Crystal record: MgCd2PbO4 (Amm2)

MgCd2PbO4 was derived from MgCd2SnO4 (Amm2; itself made from SnO by substitution) by replacing Sn by Pb.

PBE: plane-wave DFT (Quantum ESPRESSO), gave the structure
HSE06@PBE: hybrid DFT (GPAW), at the PBE geometry
MACE-MPA-0: machine-learned potential, relaxed for itself

Computing times, on virtual CPUs of a shared server
Method | k-points | One run
PBE (Quantum ESPRESSO) | 9×6×6 | 2.5 min on 8 CPUs
SCAN (VASP) | 9×6×6 | not given
HSE06@PBE (GPAW) | 5×4×4 | not given
MACE-MPA-0 | n/a | under 1 s on 1 CPU
One run is the wall time to compute the 8-atom cell from scratch, at fixed geometry with those k-points, plus any analysis of its bands, orbitals and charges, which differs between methods.

An atom moved by 0.9 Å as the cell relaxed, so its bonds may not be those that it was built with. The cell's proportions changed by 33% as it relaxed. A machine-learned potential finds that this structure, once disturbed, distorts and gains at least 35 meV per atom. Spin-orbit coupling is left out of the properties listed below, though the crystal holds Pb.

data_MgCd2PbO4
_symmetry_space_group_name_H-M 'Amm2'
_symmetry_Int_Tables_number 38
_cell_length_a 3.592
_cell_length_b 8.799
_cell_length_c 8.8
_cell_angle_alpha 90
_cell_angle_beta 90
_cell_angle_gamma 90
loop_
_atom_site_label
_atom_site_fract_x
_atom_site_fract_y
_atom_site_fract_z
O1 0.5 0.3243 0.4084
O2 0 0 0.1745
O3 0 0 0.5311
Mg1 0.5 0 0.0602
Cd1 0 0.1847 0.3608
Pb1 0.5 0 0.6959

Mg has 4 O at 2.04 to 2.06 Å; Cd has 4 O at 2.21 to 2.31 Å; Pb has 4 O at 2.31 to 2.43 Å.

At 0 K, MACE-MPA-0 finds it unstable, with imaginary vibration at the zone centre (down to 28i cm⁻¹).

Method | Band gap (eV) | Formation energy (eV/atom) | Volume per atom (Å³)
PBE | 0.98 | −1.308 | 17.38
HSE06@PBE | 1.75 | n/a | n/a
MACE-MPA-0 | n/a | −1.456 | 17.66

In PBE the gap is indirect; the valence edge is mainly O p and Pb s.